Crystal record: Pt3NiSi4 (Pm)

The starting structure is that of PtSi (Pnma), with 1/4 of the Pt replaced by Ni in one ordered arrangement.

PBE: plane-wave DFT (VASP), gave the structure
MACE-MPA-0: machine-learned potential, relaxed for itself

Computing times, on virtual CPUs of a shared server
Method | k-points | One run
PBE (VASP) | 7×10×6 | 3.9 min on 1 CPU
MACE-MPA-0 | n/a | under 1 s on 1 CPU
One run is the wall time to compute the 8-atom cell from scratch, at fixed geometry with those k-points, plus any analysis of its bands, orbitals and charges, which differs between methods.

The density of states is a broadened average over interpolated bands, and can be 20% or more from the value at the Fermi level itself. The properties listed below are for a state with no moment on Ni.

Formation energy (eV/atom): PBE gives −0.628, MACE-MPA-0 gives −0.639
Bulk modulus (GPa): PBE gives 173, MACE-MPA-0 gives 179
Density of states within 0.4 eV of E_F (states/eV per atom): PBE gives 0.28
Shear modulus (GPa): PBE gives 74, MACE-MPA-0 gives 71

At 0 K, PBE finds no imaginary vibration at the zone centre.

{"space_group": "Pm (No. 6)", "abc_angstrom": [5.5, 3.57, 5.948], "angles": [90, 90.21, 90], "sites": [["Si", "1a", 0.6865, 0, 0.0761], ["Si", "1b", 0.3105, 0.5, 0.9087], ["Si", "1a", 0.1666, 0, 0.43], ["Si", "1b", 0.8311, 0.5, 0.5938], ["Ni", "1a", 0.0006, 0, 0.8026], ["Pt", "1a", 0.5014, 0, 0.6987], ["Pt", "1b", 0.5031, 0.5, 0.3078], ["Pt", "1b", 0.0001, 0.5, 0.1823]]}